Relaxed structures: W3CrO12

Biaxial strain was applied to W3CrO12 in the (001) plane. Positive strain is tensile. Indices refer to the conventional cell of the ordered crystal (Cm). On the tetragonal axes of the simpler crystal in which Cr and W aren't told apart, (001) is of the type {001}. The atoms and the rest of the lattice relaxed, so that the only stress is the imposed one.

W3CrO12 (Cm), +1% biaxial strain in the (001) plane, relaxed in r2SCAN (VASP):
{"group": "Cm", "cell": {"a": 10.774, "b": 10.819, "c": 3.794, "beta": 90.18}, "sites": [["Cr", "2a", 0.2785, 0.5, 0.933], ["O", "2a", 0.2489, 0, 0.4908], ["O", "2a", 0.2531, 0.5, 0.515], ["O", "4b", 0.1203, 0.1257, 0.9958], ["O", "4b", 0.1273, 0.3807, 0.0138], ["O", "4b", 0.3698, 0.3805, 0.0014], ["O", "4b", 0.3724, 0.124, 0.0007], ["O", "4b", 0.4984, 0.2516, 0.5087], ["W", "2a", 0.2312, 0, 0.9649], ["W", "4b", 0.0059, 0.2735, 0.0278]]}

W3CrO12 (Cm), +1% biaxial strain in the (001) plane, relaxed in PBEsol (VASP):
{"group": "Cm", "cell": {"a": 10.76, "b": 10.797, "c": 3.783, "beta": 90.21}, "sites": [["Cr", "2a", 0.2783, 0.5, 0.933], ["O", "2a", 0.2491, 0, 0.4936], ["O", "2a", 0.2536, 0.5, 0.5153], ["O", "4b", 0.1201, 0.1258, 0.9987], ["O", "4b", 0.1276, 0.3808, 0.0114], ["O", "4b", 0.3694, 0.3807, 0.0015], ["O", "4b", 0.3719, 0.1242, 0.002], ["O", "4b", 0.4982, 0.2517, 0.5085], ["W", "2a", 0.2327, 0, 0.9737], ["W", "4b", 0.0059, 0.2721, 0.0202]]}

W3CrO12 (Cm), +2% biaxial strain in the (001) plane, relaxed in r2SCAN (VASP):
{"group": "Cm", "cell": {"a": 10.881, "b": 10.926, "c": 3.751, "beta": 90.34}, "sites": [["Cr", "2a", 0.2215, 0, 0.0684], ["O", "2a", 0.2463, 0.5, 0.4934], ["O", "2a", 0.2494, 0, 0.4917], ["O", "4b", 0.0015, 0.2437, 0.4956], ["O", "4b", 0.126, 0.3752, 0.995], ["O", "4b", 0.1313, 0.1182, 0.0031], ["O", "4b", 0.3742, 0.1205, 0.9943], ["O", "4b", 0.3782, 0.3754, 0.9946], ["W", "2a", 0.2704, 0.5, 0.9887], ["W", "4b", 0.495, 0.2258, 0.9962]]}

W3CrO12 (Cm), +2% biaxial strain in the (001) plane, relaxed in PBEsol (VASP):
{"group": "Cm", "cell": {"a": 10.867, "b": 10.904, "c": 3.753, "beta": 90.29}, "sites": [["Cr", "2a", 0.2218, 0, 0.0678], ["O", "2a", 0.2468, 0.5, 0.4942], ["O", "2a", 0.2485, 0, 0.4893], ["O", "4b", 0.0018, 0.2441, 0.4954], ["O", "4b", 0.1265, 0.375, 0.9947], ["O", "4b", 0.1316, 0.1181, 0.0023], ["O", "4b", 0.374, 0.1205, 0.9946], ["O", "4b", 0.3783, 0.3751, 0.9949], ["W", "2a", 0.2686, 0.5, 0.9932], ["W", "4b", 0.4949, 0.2273, 0.9958]]}

W3CrO12 (Cm), +3% biaxial strain in the (001) plane, relaxed in r2SCAN (VASP):
{"group": "Cm", "cell": {"a": 10.987, "b": 11.033, "c": 3.73, "beta": 90.33}, "sites": [["Cr", "2a", 0.2783, 0.5, 0.9354], ["O", "2a", 0.2485, 0.5, 0.5096], ["O", "2a", 0.2572, 0, 0.5052], ["O", "4b", 0.1234, 0.1235, 0.0045], ["O", "4b", 0.1243, 0.378, 0.0065], ["O", "4b", 0.3677, 0.383, 0.9973], ["O", "4b", 0.3755, 0.1259, 0.0048], ["O", "4b", 0.4983, 0.2597, 0.5046], ["W", "2a", 0.2291, 0, 0.0054], ["W", "4b", 0.0044, 0.2743, 0.0045]]}

W3CrO12 (Cm), +3% biaxial strain in the (001) plane, relaxed in PBEsol (VASP):
{"group": "Cm", "cell": {"a": 10.973, "b": 11.011, "c": 3.733, "beta": 90.31}, "sites": [["Cr", "2a", 0.222, 0, 0.0645], ["O", "2a", 0.2433, 0.5, 0.4948], ["O", "2a", 0.2507, 0, 0.4885], ["O", "4b", 0.002, 0.2407, 0.4956], ["O", "4b", 0.125, 0.3741, 0.9953], ["O", "4b", 0.1327, 0.1168, 0.0022], ["O", "4b", 0.3754, 0.1221, 0.9943], ["O", "4b", 0.3767, 0.3761, 0.9955], ["W", "2a", 0.2693, 0.5, 0.9945], ["W", "4b", 0.4955, 0.2271, 0.9959]]}

W3CrO12 (Cm), +3% biaxial strain in the (001) plane, other dimensions held, relaxed in r2SCAN (VASP):
{"group": "Cm", "cell": {"a": 10.987, "b": 11.033, "c": 3.843, "beta": 90.43}, "sites": [["Cr", "2a", 0.2791, 0.5, 0.9271], ["O", "2a", 0.2503, 0, 0.5133], ["O", "2a", 0.2525, 0.5, 0.5142], ["O", "4b", 0.1227, 0.124, 0.0127], ["O", "4b", 0.1246, 0.3783, 0.0003], ["O", "4b", 0.3683, 0.3827, 0.9956], ["O", "4b", 0.3749, 0.1253, 0.0072], ["O", "4b", 0.4991, 0.2523, 0.5044], ["W", "2a", 0.2296, 0, 0.0437], ["W", "4b", 0.0047, 0.2742, 0.9807]]}

W3CrO12 (Cm), +3% biaxial strain in the (001) plane, other dimensions held, relaxed in PBEsol (VASP):
{"group": "Cm", "cell": {"a": 10.973, "b": 11.011, "c": 3.827, "beta": 90.39}, "sites": [["Cr", "2a", 0.2213, 0, 0.0717], ["O", "2a", 0.2475, 0, 0.4847], ["O", "2a", 0.2495, 0.5, 0.4881], ["O", "4b", 0.0011, 0.2474, 0.4966], ["O", "4b", 0.1255, 0.3747, 0.9932], ["O", "4b", 0.1322, 0.1172, 0.0046], ["O", "4b", 0.3751, 0.1218, 0.9992], ["O", "4b", 0.3773, 0.3758, 0.9899], ["W", "2a", 0.2689, 0.5, 0.9647], ["W", "4b", 0.4952, 0.2272, 0.012]]}
